Fe2CoPd (Pmmm)

The starting structure is that of CoFe (Pm-3m), with 1/2 of the Co replaced by Pd in one ordered arrangement.

How was it computed?
The geometry is from PBEsol (Quantum ESPRESSO, 40 Ry cutoff) under symmetry constraints. Values from the machine-learned potential MACE-MPA-0 follow a separate relaxation.

Computing times, on virtual CPUs of a shared server
Method | k-points | One run
PBEsol (Quantum ESPRESSO) | 12×6×3 | 7.6 min on 16 CPUs
MACE-MPA-0 | n/a | under 1 s on 1 CPU
One run is the wall time to compute the 12-atom cell from scratch, at fixed geometry with those k-points, plus any analysis of its bands, orbitals and charges, which differs between methods.

The density of states is a broadened average over interpolated bands, and can be 20% or more from the value at the Fermi level itself. The spins were started parallel, and another order may lie lower. The k-mesh alone can make changes of about 3% in the density of states, so its trend here is hardly resolved.

Where are the atoms?
The crystal is orthorhombic (Pmmm). Its primitive cell in POSCAR format:
Fe2CoPd
1.0
0 -2.7134 0
0 0 5.6609
-9.499 0 0
Fe Co Pd
6 3 3
Direct
0 0.7317 0.6668
0 0.2683 0.6668
0 0.7317 0.3332
0 0.2683 0.3332
0 0.8043 0
0 0.1957 0
0.5 0.5 0.5
0.5 0 0.1899
0.5 0 0.8101
0.5 0 0.5
0.5 0.5 0.1472
0.5 0.5 0.8528

What does the calculation predict?
Property | Method and value
Formation energy (eV/atom) | PBEsol gives 0.031, MACE-MPA-0 gives 0.023
Spin moment per atom (μB) | PBEsol gives 1.90
Volume per atom (Å³) | PBEsol gives 12.16, MACE-MPA-0 gives 12.85
Bulk modulus (GPa) | MACE-MPA-0 gives 172
Density of states within 0.4 eV of E_F (states/eV per atom) | PBEsol gives 0.80

It has no band gap in PBEsol. The force field EAM has no result, as it relaxes the parent to another structure.

What is known of its stability?
At 0 K, MACE-MPA-0 finds no imaginary vibration in a supercell of 24 atoms. In PBEsol it is unstable against its elements.